Computed properties of HfZr3NbN5 (I4mm)

The starting structure is that of ZrN (Fm-3m), with 1/5 of the Zr replaced by Hf and 1/5 of the Zr replaced by Nb in one ordered arrangement.

The geometry is from r2SCAN (our DFT code, 500 eV cutoff) under symmetry constraints. Values from PBEsol (our DFT code) and the machine-learned potential PET-OMAD-S follow a separate relaxation.

Computing times, on virtual CPUs of a shared AMD EPYC server
Method | k-points | One run
r2SCAN (our DFT code) | 9×9×9 | 88 s on 1 CPU
r2SCAN (VASP) | 9×9×9 | not given
PBEsol (our DFT code) | 9×9×9 | 61 s on 1 CPU
r2SCAN+D3(BJ) (our DFT code) | 9×9×9 | 56 s on 1 CPU
HSE06 (our DFT code) | 9×9×9 | 53 s on 12 CPUs
PET-OMAD-S | n/a | under 1 s on 1 CPU
One run is the wall time to compute the 10-atom cell from scratch, at fixed geometry with those k-points, plus any analysis of its bands, orbitals and charges, which differs between methods.

The density of states is a broadened average over interpolated bands, and can be 20% or more from the value at the Fermi level itself.

{"space_group": "I4mm (No. 107)", "abc_angstrom": [3.202, 3.202, 22.835], "angles": [90, 90, 90], "sites": [["N", "2a", 0, 0, 0.0008], ["N", "2a", 0, 0, 0.4037], ["N", "2a", 0, 0, 0.7972], ["N", "2a", 0, 0, 0.2008], ["N", "2a", 0, 0, 0.5977], ["Zr", "2a", 0, 0, 0.8988], ["Zr", "2a", 0, 0, 0.3015], ["Zr", "2a", 0, 0, 0.6956], ["Nb", "2a", 0, 0, 0.1014], ["Hf", "2a", 0, 0, 0.5024]]}

Property | Method and value
Formation energy (eV/atom) | r2SCAN gives −1.769, PBEsol gives −1.768, PET-OMAD-S gives −1.806
Volume per atom (Å³) | r2SCAN gives 11.71, PBEsol gives 11.46, PET-OMAD-S gives 11.45
Bulk modulus (GPa) | PBEsol gives 282, PET-OMAD-S gives 257
Density of states at E_F (states/eV per atom) | r2SCAN gives 0.34, PBEsol gives 0.34

It has no band gap in r2SCAN, and the states at the Fermi level are mainly Zr d and Nb d. It has none in HSE06 either. With 12×12×12 k-points in place of 9×9×9, r2SCAN gives a density of states at E_F of 0.30 states/eV per atom.

At 0 K, PBEsol finds no imaginary vibration at the zone centre, though PET-OMAD-S finds it unstable, with imaginary vibration in a supercell of 40 atoms (down to 195i cm⁻¹).